Crystal record: Nb3RuN4 (P-3m1)

This crystal was built from Mo3RuN4 (P-3m1; itself made from MoN by substitution) by replacing Mo by Nb.

The geometry is from PBEsol (420 eV cutoff) under symmetry constraints. Values from the hybrid HSE06 follow a separate relaxation.

Computing times, on virtual CPUs of a shared Intel Xeon server
Method | k-points | One run
PBEsol | 15×15×3 | 41 s on 1 CPU
r2SCAN | 15×15×3 | 56 s on 1 CPU
HSE06 | 12×12×3 | 56 s on 4 CPUs
One run is the wall time to compute the 8-atom cell from scratch, at fixed geometry with those k-points, plus any analysis of its bands, orbitals and charges, which differs between methods.

The resistivity is only the part that phonons cause in a perfect, ordered crystal, by the Boltzmann equation with harmonic phonons and no thermal expansion. In tests, half of 74 compounds measured 1.1 to 2 times r2SCAN's value, or 1.2 to 2.1 times PBEsol's, in part from their defects. A quarter measured more, carbides often several times as much, and a few about a third less than was computed. With a mean free path under about 3 nm a real metal's resistivity begins to saturate. That is left out, and may be why PBEsol puts titanium's and vanadium's about 25% high. The mean over directions is the inverse of the mean conductivity, and is near a polycrystal's value. HSE06 tends to make a metal's bands too wide and its moments too large, so a GGA is often nearer to measurement.

data_Nb3RuN4
_symmetry_space_group_name_H-M 'P-3m1'
_symmetry_Int_Tables_number 164
_cell_length_a 2.927
_cell_length_b 2.927
_cell_length_c 11.206
_cell_angle_alpha 90
_cell_angle_beta 90
_cell_angle_gamma 120
loop_
_atom_site_label
_atom_site_fract_x
_atom_site_fract_y
_atom_site_fract_z
N1 0.3333 0.6667 0.3681
N2 0.3333 0.6667 0.1216
Nb1 0 0 0.2425
Nb2 0 0 0.5
Ru1 0 0 0

Formation energy (eV/atom): PBEsol gives −0.809, HSE06 gives −0.726
Volume per atom (Å³): PBEsol gives 10.39, HSE06 gives 10.41
Resistivity from phonons at 300 K (mean over directions), in μΩ cm: PBEsol gives 74.9
Bulk modulus (GPa): PBEsol gives 334

It has no band gap in PBEsol, and the states at the Fermi level are mainly Ru d and Nb d. It has none in HSE06 either.

At 0 K, PBEsol finds no imaginary vibration in a supercell of 400 atoms, though the machine-learned potential PET-MAD-S 1.6 finds it unstable, with imaginary vibration in a supercell of 32 atoms (down to 109i cm⁻¹).